Relaxed structures: NiSi

The crystal structure of NiSi was changed from P213 to NiAs type, rocksalt, CsCl type or wurtzite. The composition was held, and the atoms and the lattice relaxed within each structure's symmetry.

NiSi (P213), relaxed in RPBE (SIESTA):
{"group": "P2_13", "cell": {"a": 4.555}, "sites": [["Ni", "4a", 0.1488, 0.1488, 0.1488], ["Si", "4a", 0.1533, 0.3467, 0.6533]]}

NiSi (P63/mmc), started as NiAs type, unstable to distortion according to a learned potential, relaxed in PBE (VASP):
{"group": "P6_3/mmc", "cell": {"a": 3.514, "c": 4.811}, "sites": [["Ni", "2a", 0, 0, 0], ["Si", "2c", "1/3", "2/3", 0.25]]}

NiSi (P63/mmc), started as NiAs type, unstable to distortion according to a learned potential, relaxed in RPBE (SIESTA):
{"group": "P6_3/mmc", "cell": {"a": 3.549, "c": 4.853}, "sites": [["Ni", "2a", 0, 0, 0], ["Si", "2c", "1/3", "2/3", 0.25]]}

NiSi (Fm-3m), unstable to distortion according to a learned potential, relaxed in PBE (VASP):
{"group": "Fm-3m", "cell": {"a": 4.741}, "sites": [["Ni", "4a", 0, 0, 0], ["Si", "4b", 0, 0, 0.5]]}

NiSi (Fm-3m), unstable to distortion according to a learned potential, relaxed in RPBE (SIESTA):
{"group": "Fm-3m", "cell": {"a": 4.793}, "sites": [["Ni", "4a", 0, 0, 0], ["Si", "4b", 0, 0, 0.5]]}

NiSi (Pm-3m), unstable to distortion according to a learned potential, relaxed in PBE (VASP):
{"group": "Pm-3m", "cell": {"a": 2.838}, "sites": [["Ni", "1a", 0, 0, 0], ["Si", "1b", 0.5, 0.5, 0.5]]}

NiSi (Pm-3m), unstable to distortion according to a learned potential, relaxed in RPBE (SIESTA):
{"group": "Pm-3m", "cell": {"a": 2.865}, "sites": [["Ni", "1a", 0, 0, 0], ["Si", "1b", 0.5, 0.5, 0.5]]}

NiSi (P63/mmc), started as wurtzite, unstable to distortion according to a learned potential, relaxed in PBE (VASP):
{"group": "P6_3/mmc", "cell": {"a": 3.985, "c": 4.508}, "sites": [["Ni", "2d", "1/3", "2/3", 0.75], ["Si", "2c", "1/3", "2/3", 0.25]]}

NiSi (P63/mmc), started as wurtzite, unstable to distortion according to a learned potential, relaxed in RPBE (SIESTA):
{"group": "P6_3/mmc", "cell": {"a": 4.03, "c": 4.576}, "sites": [["Ni", "2d", "1/3", "2/3", 0.75], ["Si", "2c", "1/3", "2/3", 0.25]]}
